Relaxed structures: TiMoN2

One point defect at a time was put into TiMoN2: Mo vacancy; Ti-on-Mo antisite. The perfect cell has 32 atoms. Its lattice was held, and the atoms relaxed.

TiMoN2 (P63/mmc), relaxed in r2SCAN (VASP):
{"group": "P6_3/mmc", "cell": {"a": 2.862, "c": 11.113}, "sites": [["Mo", "2b", 0, 0, 0.25], ["N", "4f", "1/3", "2/3", 0.626], ["Ti", "2a", 0, 0, 0]]}

TiMoN2 (P63/mmc), relaxed in PBEsol (VASP):
{"group": "P6_3/mmc", "cell": {"a": 2.837, "c": 11.07}, "sites": [["Mo", "2b", 0, 0, 0.25], ["N", "4f", "1/3", "2/3", 0.6267], ["Ti", "2a", 0, 0, 0]]}

A neutral Mo vacancy in TiMoN2 (P63/mmc), 32-atom cell, relaxed in r2SCAN (VASP):
{"group": "P-6m2", "cell": {"a": 5.724, "c": 11.113}, "sites": [["Mo", "1b", 0, 0, 0.5], ["Mo", "3j", 0.0046, 0.5023, 0], ["Mo", "3k", 0.5022, 0.0044, 0.5], ["N", "2h", "1/3", "2/3", 0.3765], ["N", "2i", "2/3", "1/3", 0.1219], ["N", "6n", 0.1744, 0.3487, 0.1295], ["N", "6n", 0.3311, 0.1655, 0.3762], ["Ti", "2g", 0, 0, 0.2247], ["Ti", "6n", 0.0023, 0.5012, 0.2485]]}

A neutral Mo vacancy in TiMoN2 (P63/mmc), 32-atom cell, relaxed in PBEsol (VASP):
{"group": "P-6m2", "cell": {"a": 5.673, "c": 11.07}, "sites": [["Mo", "1b", 0, 0, 0.5], ["Mo", "3j", 0.0049, 0.5025, 0], ["Mo", "3k", 0.5016, 0.0033, 0.5], ["N", "2h", "1/3", "2/3", 0.3771], ["N", "2i", "2/3", "1/3", 0.1208], ["N", "6n", 0.1748, 0.3497, 0.1279], ["N", "6n", 0.3314, 0.1657, 0.3769], ["Ti", "2g", 0, 0, 0.2271], ["Ti", "6n", 0.0022, 0.5011, 0.2481]]}

A neutral Ti-on-Mo antisite in TiMoN2 (P63/mmc), 32-atom cell, relaxed in r2SCAN (VASP):
{"group": "P-6m2", "cell": {"a": 5.724, "c": 11.113}, "sites": [["Mo", "1b", 0, 0, 0.5], ["Mo", "3j", 0.5003, 0.0005, 0], ["Mo", "3k", 0.5002, 0.0004, 0.5], ["N", "2h", "1/3", "2/3", 0.3751], ["N", "2i", "2/3", "1/3", 0.1224], ["N", "6n", 0.1662, 0.3325, 0.1235], ["N", "6n", 0.3331, 0.1666, 0.3749], ["Ti", "1a", 0, 0, 0], ["Ti", "2g", 0, 0, 0.2483], ["Ti", "6n", 0.0011, 0.5006, 0.2494]]}

A neutral Ti-on-Mo antisite in TiMoN2 (P63/mmc), 32-atom cell, relaxed in PBEsol (VASP):
{"group": "P-6m2", "cell": {"a": 5.673, "c": 11.07}, "sites": [["Mo", "1f", "2/3", "1/3", 0.5], ["Mo", "3j", 0.1667, 0.3335, 0], ["Mo", "3k", 0.1668, 0.3337, 0.5], ["N", "2g", 0, 0, 0.3763], ["N", "2h", "1/3", "2/3", 0.1219], ["N", "6n", 0.3341, 0.167, 0.1229], ["N", "6n", 0.5001, 0.0002, 0.3761], ["Ti", "1e", "2/3", "1/3", 0], ["Ti", "2i", "2/3", "1/3", 0.248], ["Ti", "6n", 0.1661, 0.3323, 0.2492]]}
